Relaxed structures: MgSc3In2

The outermost plane of In on both faces of a (10-10) film of MgSc3In2 was replaced by Al, Ga or Pb. The film has 24 atoms in its cell. They relaxed, at the in-plane lattice that an earlier step gave it.

A (10-10) film of MgSc3In2, about 9 Å thick ({211} on the underlying cubic axes), relaxed in PBEsol:
24
Lattice="4.9635 0 0 0 12.1847 0 0 0 20.1642" pbc="T T F"
Mg 0 4.018 6.508
Sc 0 0.89 6.766
Sc 0 7.147 6.778
In 0 10.082 6.764
In 2.482 5.774 7.724
In 2.482 11.855 7.694
Sc 2.482 2.709 7.811
Sc 2.482 8.836 7.885
Sc 0 5.212 9.38
In 0 2.229 9.463
Mg 0 8.285 9.558
Sc 0 11.325 9.554
Sc 2.482 0.86 10.61
Mg 2.482 3.899 10.607
In 2.482 9.956 10.701
Sc 2.482 6.972 10.784
Sc 0 3.349 12.279
In 0 6.41 12.44
Sc 0 9.476 12.353
In 0 0.33 12.47
In 2.482 2.102 13.4
Sc 2.482 5.037 13.387
Sc 2.482 11.295 13.398
Mg 2.482 8.167 13.656

A (10-10) film of MgSc3In2, about 9 Å thick ({211} on the underlying cubic axes), relaxed in r2SCAN:
24
Lattice="4.9635 0 0 0 12.1847 0 0 0 20.1642" pbc="T T F"
Mg 0 4.068 6.428
Sc 0 0.94 6.634
Sc 0 7.202 6.693
In 0 10.134 6.676
In 2.482 5.855 7.684
In 2.482 11.945 7.656
Sc 2.482 2.79 7.771
Sc 2.482 8.921 7.887
Sc 0 5.211 9.34
In 0 2.226 9.413
Mg 0 8.277 9.54
Sc 0 11.316 9.505
Mg 2.482 3.908 10.624
Sc 2.482 0.869 10.659
Sc 2.482 6.974 10.825
In 2.482 9.958 10.751
Sc 0 3.263 12.277
Sc 0 9.395 12.393
In 0 0.239 12.508
In 0 6.33 12.48
In 2.482 2.05 13.489
Sc 2.482 4.983 13.471
Sc 2.482 11.245 13.531
Mg 2.482 8.116 13.736

A (10-10) film of MgSc3In2, about 9 Å thick ({211} on the underlying cubic axes), with Al for the outermost In, relaxed in PBEsol:
24
Lattice="4.9635 0 0 0 12.1847 0 0 0 20.1482" pbc="T T F"
Mg 0 3.993 6.524
Sc 0 0.818 6.779
Sc 0 7.185 6.801
Al 0 10.031 6.974
In 2.482 5.73 7.698
In 2.482 11.774 7.661
Sc 2.482 2.642 7.777
Sc 2.482 8.804 7.868
In 0 2.235 9.446
Sc 0 5.227 9.383
Mg 0 8.317 9.576
Sc 0 11.327 9.567
Sc 2.482 0.858 10.581
Mg 2.482 3.867 10.573
In 2.482 9.95 10.702
Sc 2.482 6.957 10.765
Sc 0 3.381 12.28
Sc 0 9.543 12.371
In 0 0.41 12.487
In 0 6.455 12.45
Al 2.482 2.154 13.174
Sc 2.482 4.999 13.347
Sc 2.482 11.366 13.37
Mg 2.482 8.192 13.624

A (10-10) film of MgSc3In2, about 9 Å thick ({211} on the underlying cubic axes), with Al for the outermost In, relaxed in r2SCAN:
24
Lattice="4.9635 0 0 0 12.1847 0 0 0 20.1482" pbc="T T F"
Mg 0 4.037 6.443
Sc 0 0.862 6.661
Sc 0 7.241 6.71
Al 0 10.075 6.9
In 2.482 11.857 7.624
Sc 2.482 2.718 7.742
In 2.482 5.802 7.65
Sc 2.482 8.884 7.863
Sc 0 5.226 9.342
In 0 2.236 9.404
Mg 0 8.313 9.548
Sc 0 11.321 9.527
Sc 2.482 0.864 10.621
Mg 2.482 3.872 10.601
In 2.482 9.949 10.745
Sc 2.482 6.959 10.806
Sc 0 3.3 12.285
Sc 0 9.467 12.406
In 0 0.327 12.525
In 0 6.382 12.498
Al 2.482 2.109 13.248
Sc 2.482 4.944 13.438
Sc 2.482 11.322 13.487
Mg 2.482 8.148 13.705

A (10-10) film of MgSc3In2, about 9 Å thick ({211} on the underlying cubic axes), with Ga for the outermost In, relaxed in PBEsol:
24
Lattice="4.9635 0 0 0 12.1847 0 0 0 20.1482" pbc="T T F"
Mg 0 4.006 6.507
Sc 0 0.738 6.734
Sc 0 7.242 6.824
Ga 0 10.015 7.055
Sc 2.482 2.655 7.736
In 2.482 5.766 7.685
In 2.482 11.831 7.733
Sc 2.482 8.871 7.891
In 0 2.229 9.394
Sc 0 5.228 9.375
Mg 0 8.309 9.613
Sc 0 11.305 9.563
Mg 2.482 3.876 10.535
Sc 2.482 0.88 10.585
Sc 2.482 6.957 10.773
In 2.482 9.956 10.754
Sc 0 3.313 12.257
In 0 0.354 12.415
Sc 0 9.53 12.412
In 0 6.418 12.463
Ga 2.482 2.17 13.094
Sc 2.482 4.943 13.325
Sc 2.482 11.447 13.414
Mg 2.482 8.179 13.641

A (10-10) film of MgSc3In2, about 9 Å thick ({211} on the underlying cubic axes), with Ga for the outermost In, relaxed in r2SCAN:
24
Lattice="4.9635 0 0 0 12.1847 0 0 0 20.1482" pbc="T T F"
Mg 0 4.054 6.412
Sc 0 0.784 6.616
Sc 0 7.305 6.717
Ga 0 10.067 6.972
In 2.482 5.86 7.643
Sc 2.482 2.757 7.706
In 2.482 11.941 7.712
Sc 2.482 8.968 7.877
Sc 0 5.221 9.324
In 0 2.232 9.355
Sc 0 11.297 9.515
Mg 0 8.298 9.573
Sc 2.482 0.888 10.633
Mg 2.482 3.887 10.576
Sc 2.482 6.964 10.824
In 2.482 9.953 10.794
Sc 0 3.216 12.271
In 0 0.243 12.436
Sc 0 9.428 12.442
In 0 6.325 12.505
Ga 2.482 2.117 13.176
Sc 2.482 4.88 13.431
Sc 2.482 11.401 13.532
Mg 2.482 8.131 13.736

A (10-10) film of MgSc3In2, about 9 Å thick ({211} on the underlying cubic axes), with Pb for the outermost In, relaxed in PBEsol:
24
Lattice="4.9635 0 0 0 12.1847 0 0 0 20.1482" pbc="T T F"
Mg 0 3.98 6.498
Pb 0 10.039 6.607
Sc 0 0.85 6.735
Sc 0 7.112 6.772
In 2.482 5.758 7.71
Sc 2.482 2.706 7.799
In 2.482 11.924 7.788
Sc 2.482 8.834 7.918
In 0 2.232 9.442
Sc 0 5.219 9.371
Sc 0 11.297 9.526
Mg 0 8.256 9.574
Sc 2.482 0.887 10.623
Mg 2.482 3.928 10.575
In 2.482 9.952 10.706
Sc 2.482 6.966 10.777
Sc 0 3.351 12.23
Sc 0 9.478 12.349
In 0 0.261 12.36
In 0 6.427 12.438
Sc 2.482 5.073 13.376
Sc 2.482 11.335 13.413
Pb 2.482 2.146 13.541
Mg 2.482 8.205 13.65

A (10-10) film of MgSc3In2, about 9 Å thick ({211} on the underlying cubic axes), with Pb for the outermost In, relaxed in r2SCAN:
24
Lattice="4.9635 0 0 0 12.1847 0 0 0 20.1482" pbc="T T F"
Mg 0 4.028 6.415
Pb 0 10.083 6.507
Sc 0 0.889 6.603
Sc 0 7.169 6.682
In 2.482 5.854 7.692
Sc 2.482 2.804 7.762
In 2.482 12.039 7.772
Sc 2.482 8.938 7.896
Sc 0 5.209 9.331
In 0 2.227 9.397
Mg 0 8.241 9.549
Sc 0 11.284 9.461
Mg 2.482 3.944 10.599
Sc 2.482 0.901 10.687
Sc 2.482 6.976 10.817
In 2.482 9.957 10.751
Sc 0 3.247 12.252
In 0 0.146 12.376
Sc 0 9.38 12.387
In 0 6.331 12.456
Sc 2.482 5.016 13.466
Sc 2.482 11.295 13.545
Pb 2.482 2.102 13.641
Mg 2.482 8.157 13.733
